Relaxed structures: InAl3PAs3

In InAl3PAs3, every P atom was replaced by N or Sb. Each began in the structure of InAl3PAs3, and the atoms and the lattice relaxed within its symmetry.

InAl3PAs3 (Pmm2), relaxed in r2SCAN (VASP):
{"group": "Pmm2", "cell": {"a": 4.048, "b": 4.048, "c": 11.467}, "sites": [["Al", "1a", 0, 0, 0.9936], ["Al", "1d", 0.5, 0.5, 0.2388], ["Al", "1d", 0.5, 0.5, 0.7653], ["As", "1b", 0, 0.5, 0.3594], ["As", "1c", 0.5, 0, 0.1161], ["As", "1c", 0.5, 0, 0.645], ["In", "1a", 0, 0, 0.5023], ["P", "1b", 0, 0.5, 0.8795]]}

InAl3PAs3 (Pmm2), relaxed in PBEsol+D3(BJ) (Quantum ESPRESSO):
{"group": "Pmm2", "cell": {"a": 4.013, "b": 4.013, "c": 11.327}, "sites": [["Al", "1a", 0, 0, 0.0069], ["Al", "1d", 0.5, 0.5, 0.2343], ["Al", "1d", 0.5, 0.5, 0.7613], ["As", "1b", 0, 0.5, 0.3551], ["As", "1b", 0, 0.5, 0.8842], ["As", "1c", 0.5, 0, 0.6401], ["In", "1a", 0, 0, 0.4975], ["P", "1c", 0.5, 0, 0.1206]]}

InAl3PAs3 (Pmm2), relaxed in BEEF-vdW (VASP):
{"group": "Pmm2", "cell": {"a": 4.094, "b": 4.094, "c": 11.616}, "sites": [["Al", "1a", 0, 0, 0.0072], ["Al", "1d", 0.5, 0.5, 0.2332], ["Al", "1d", 0.5, 0.5, 0.7622], ["As", "1b", 0, 0.5, 0.3535], ["As", "1b", 0, 0.5, 0.8849], ["As", "1c", 0.5, 0, 0.6415], ["In", "1a", 0, 0, 0.4974], ["P", "1c", 0.5, 0, 0.1201]]}

InAl3PAs3 (Pmm2), relaxed in SCAN (GPAW):
{"group": "Pmm2", "cell": {"a": 4.044, "b": 4.044, "c": 11.444}, "sites": [["Al", "1a", 0, 0, 0.0063], ["Al", "1d", 0.5, 0.5, 0.2352], ["Al", "1d", 0.5, 0.5, 0.7607], ["As", "1b", 0, 0.5, 0.3559], ["As", "1b", 0, 0.5, 0.8836], ["As", "1c", 0.5, 0, 0.6398], ["In", "1a", 0, 0, 0.4977], ["P", "1c", 0.5, 0, 0.1207]]}

InAl3NAs3 (Pmm2), relaxed in r2SCAN (VASP):
{"group": "Pmm2", "cell": {"a": 3.868, "b": 3.869, "c": 10.668}, "sites": [["Al", "1a", 0, 0, 0.9498], ["Al", "1d", 0.5, 0.5, 0.2227], ["Al", "1d", 0.5, 0.5, 0.8098], ["As", "1b", 0, 0.5, 0.358], ["As", "1c", 0.5, 0, 0.0868], ["As", "1c", 0.5, 0, 0.6752], ["In", "1a", 0, 0, 0.5174], ["N", "1b", 0, 0.5, 0.8804]]}

InAl3NAs3 (Pmm2), relaxed in PBEsol (VASP):
{"group": "Pmm2", "cell": {"a": 3.881, "b": 3.885, "c": 10.541}, "sites": [["Al", "1a", 0, 0, 0.9451], ["Al", "1d", 0.5, 0.5, 0.2215], ["Al", "1d", 0.5, 0.5, 0.8141], ["As", "1b", 0, 0.5, 0.3586], ["As", "1c", 0.5, 0, 0.0841], ["As", "1c", 0.5, 0, 0.6775], ["In", "1a", 0, 0, 0.5187], ["N", "1b", 0, 0.5, 0.8803]]}

InAl3NAs3 (Pmm2), relaxed in BEEF-vdW (VASP):
{"group": "Pmm2", "cell": {"a": 3.911, "b": 3.914, "c": 10.829}, "sites": [["Al", "1a", 0, 0, 0.95], ["Al", "1d", 0.5, 0.5, 0.2219], ["Al", "1d", 0.5, 0.5, 0.8103], ["As", "1b", 0, 0.5, 0.357], ["As", "1c", 0.5, 0, 0.0864], ["As", "1c", 0.5, 0, 0.6763], ["In", "1a", 0, 0, 0.5173], ["N", "1b", 0, 0.5, 0.8808]]}

InAl3NAs3 (Pmm2), relaxed in HSE06 (VASP):
{"group": "Pmm2", "cell": {"a": 3.868, "b": 3.87, "c": 10.629}, "sites": [["Al", "1a", 0, 0, 0.9485], ["Al", "1d", 0.5, 0.5, 0.2223], ["Al", "1d", 0.5, 0.5, 0.811], ["As", "1b", 0, 0.5, 0.3584], ["As", "1c", 0.5, 0, 0.0859], ["As", "1c", 0.5, 0, 0.6757], ["In", "1a", 0, 0, 0.5178], ["N", "1b", 0, 0.5, 0.8803]]}

InAl3SbAs3 (Pmm2), relaxed in PBEsol (VASP):
{"group": "Pmm2", "cell": {"a": 4.176, "b": 4.177, "c": 11.785}, "sites": [["Al", "1a", 0, 0, 0.9849], ["Al", "1d", 0.5, 0.5, 0.2565], ["Al", "1d", 0.5, 0.5, 0.7532], ["As", "1b", 0, 0.5, 0.3708], ["As", "1b", 0, 0.5, 0.8687], ["As", "1c", 0.5, 0, 0.6398], ["In", "1a", 0, 0, 0.5054], ["Sb", "1c", 0.5, 0, 0.1208]]}

InAl3SbAs3 (Pmm2), relaxed in PBEsol+D3(BJ) (Quantum ESPRESSO):
{"group": "Pmm2", "cell": {"a": 4.133, "b": 4.134, "c": 11.657}, "sites": [["Al", "1a", 0, 0, 0.985], ["Al", "1d", 0.5, 0.5, 0.2561], ["Al", "1d", 0.5, 0.5, 0.7534], ["As", "1b", 0, 0.5, 0.3704], ["As", "1b", 0, 0.5, 0.869], ["As", "1c", 0.5, 0, 0.6401], ["In", "1a", 0, 0, 0.5054], ["Sb", "1c", 0.5, 0, 0.1206]]}

InAl3SbAs3 (Pmm2), relaxed in BEEF-vdW (VASP):
{"group": "Pmm2", "cell": {"a": 4.233, "b": 4.233, "c": 11.983}, "sites": [["Al", "1a", 0, 0, 0.9854], ["Al", "1d", 0.5, 0.5, 0.2552], ["Al", "1d", 0.5, 0.5, 0.7542], ["As", "1b", 0, 0.5, 0.369], ["As", "1b", 0, 0.5, 0.8695], ["As", "1c", 0.5, 0, 0.6412], ["In", "1a", 0, 0, 0.5053], ["Sb", "1c", 0.5, 0, 0.1203]]}

InAl3SbAs3 (Pmm2), relaxed in SCAN (GPAW):
{"group": "Pmm2", "cell": {"a": 4.166, "b": 4.167, "c": 11.782}, "sites": [["Al", "1a", 0, 0, 0.9855], ["Al", "1d", 0.5, 0.5, 0.256], ["Al", "1d", 0.5, 0.5, 0.7532], ["As", "1b", 0, 0.5, 0.3705], ["As", "1b", 0, 0.5, 0.8691], ["As", "1c", 0.5, 0, 0.6396], ["In", "1a", 0, 0, 0.5052], ["Sb", "1c", 0.5, 0, 0.1208]]}
